Relaxed structures: MnFe

In MnFe, every Mn atom was replaced by Co, Pd or Pt. Each began in the structure of MnFe, and the atoms and the lattice relaxed within its symmetry.

MnFe (Pm-3m), spin-polarized, relaxed in WC (GPAW):
{"group": "Pm-3m", "cell": {"a": 2.786}, "sites": [["Fe", "1a", 0, 0, 0], ["Mn", "1b", 0.5, 0.5, 0.5]]}

MnFe (Pm-3m), spin-polarized, relaxed in BLYP (SIESTA):
{"group": "Pm-3m", "cell": {"a": 2.855}, "sites": [["Fe", "1a", 0, 0, 0], ["Mn", "1b", 0.5, 0.5, 0.5]]}

CoFe (Pm-3m), spin-polarized, relaxed in BLYP (SIESTA):
{"group": "Pm-3m", "cell": {"a": 2.893}, "sites": [["Co", "1b", 0.5, 0.5, 0.5], ["Fe", "1a", 0, 0, 0]]}

PdFe (Pm-3m), spin-polarized, not the ground state, unstable to distortion according to a learned potential, relaxed in BLYP (SIESTA):
{"group": "Pm-3m", "cell": {"a": 3.11}, "sites": [["Fe", "1a", 0, 0, 0], ["Pd", "1b", 0.5, 0.5, 0.5]]}

PtFe (Pm-3m), spin-polarized, not the ground state, unstable to distortion according to a learned potential, relaxed in WC (GPAW):
{"group": "Pm-3m", "cell": {"a": 3.025}, "sites": [["Fe", "1a", 0, 0, 0], ["Pt", "1b", 0.5, 0.5, 0.5]]}

PtFe (Pm-3m), spin-polarized, not the ground state, unstable to distortion according to a learned potential, relaxed in BLYP (SIESTA):
{"group": "Pm-3m", "cell": {"a": 3.117}, "sites": [["Fe", "1a", 0, 0, 0], ["Pt", "1b", 0.5, 0.5, 0.5]]}

PtFe (Pm-3m), held on the lattice of MnFe, spin-polarized, relaxed in PBEsol (VASP):
{"group": "Pm-3m", "cell": {"a": 2.772}, "sites": [["Fe", "1a", 0, 0, 0], ["Pt", "1b", 0.5, 0.5, 0.5]]}

PtFe (Pm-3m), held on the lattice of MnFe, spin-polarized, relaxed in BLYP (SIESTA) (doubtful):
{"group": "Pm-3m", "cell": {"a": 2.855}, "sites": [["Fe", "1a", 0, 0, 0], ["Pt", "1b", 0.5, 0.5, 0.5]]}
